KGeP (P3m1)

This crystal was built from NaGeP (P3m1) by replacing Na by K.

How was it computed?
r2SCAN: meta-GGA DFT (VASP), gave the structure
G0W0@HSE06: many-body GW (VASP), at the r2SCAN geometry

Computing times, on virtual CPUs of a shared Intel Xeon server
Method | k-points | One run
r2SCAN (VASP) | 9×9×5 | not given
SCAN (GPAW) | 9×9×5 | 2.6 min on 2 CPUs
M06-2X (VASP) | 5×5×3 | not given
HSE06 (VASP) | 5×5×3 | not given
G0W0@HSE06 (VASP) | 4×4×2 | not given
QSGW (VASP) | 4×4×2 | not given
RPA@r2SCAN (VASP) | n/a | not given
One run is the wall time to compute the 3-atom cell from scratch, at fixed geometry with those k-points, plus any analysis of its bands, orbitals and charges, which differs between methods. The RPA's time for a cell covers about twenty starts of its program, on the primitive cell and several k-meshes, which count as one run.

The G0W0@HSE06 k-mesh misses a band edge, which was reached by a step of 0.38 eV along the r2SCAN bands. The formation energy's elemental references include orthorhombic P. A mobility here is the drift mobility that phonons alone allow, with no impurities, defects or alloy disorder; a Hall mobility can be 0.6 to 2 times that. It is from the Boltzmann equation at the r2SCAN geometry, with bands fitted to a separate HSE06 run and spin–orbit coupling added. The phonons and couplings are PBEsol's, as the program for them takes no meta-GGA. The phonons are adjusted to match the speeds of sound and zone-centre vibrations of r2SCAN (VASP), and PBEsol's permittivity is lowered by a rule tuned to measured ones. In tests with r2SCAN the mobility was 0.7 to 1.2 times the highest measured one for the purest crystals (Si, Ge, GaAs and InP). Across 33 crystals this ratio was typically 1.3, as it was with PBEsol, and between 0.8 and 5 in four cases out of five. A change of under about 10% can be numerical. For electrons, two kinds of valley lie so close in energy that HSE06's usual error could change the mobility greatly.

Where are the atoms?
The crystal is trigonal (P3m1). Its primitive cell in JSON:
{"lattice_angstrom": [[3.7507, 0.0, 0.0], [-1.8754, 3.2482, 0.0], [0.0, 0.0, 6.2134]], "species": ["K", "P", "Ge"], "fractional": [[0.0, 0.0, 0.003], [0.6667, 0.3333, 0.6188], [0.3333, 0.6667, 0.4368]]}

What does the calculation predict?
Property | Method and value
Band gap (eV) | r2SCAN gives 1.04, G0W0@HSE06 gives 1.77
Formation energy (eV/atom) | r2SCAN gives −0.362
Volume per atom (Å³) | r2SCAN gives 25.23
Electron mobility at 300 K (mean over directions), in cm²/(V s) | r2SCAN gives 184

In r2SCAN the gap is indirect; the valence edge is mainly P p and Ge p. QSGW tends to overestimate gaps. The self-consistent QSGW in the program VASP gives a band gap of 1.85 eV. M06-2X typically makes a semiconductor's gap 2.3 eV too wide. The hybrid M06-2X in the program VASP disagrees on the band gap, giving 3.45 eV. All-electron LDA (VWN) in the program FLEUR disagrees on the band gap, giving 0.59 eV.

What is known of its stability?
At 0 K, r2SCAN finds no imaginary vibration at the zone centre. The RPA's numerical error is about 5 meV per atom in a crystal with a clear gap and 15 in one without, or at times three times that, so it doesn't resolve smaller differences. In RPA@r2SCAN (VASP), at the r2SCAN geometry, this crystal's formation energy from the elements is −0.349 eV/atom.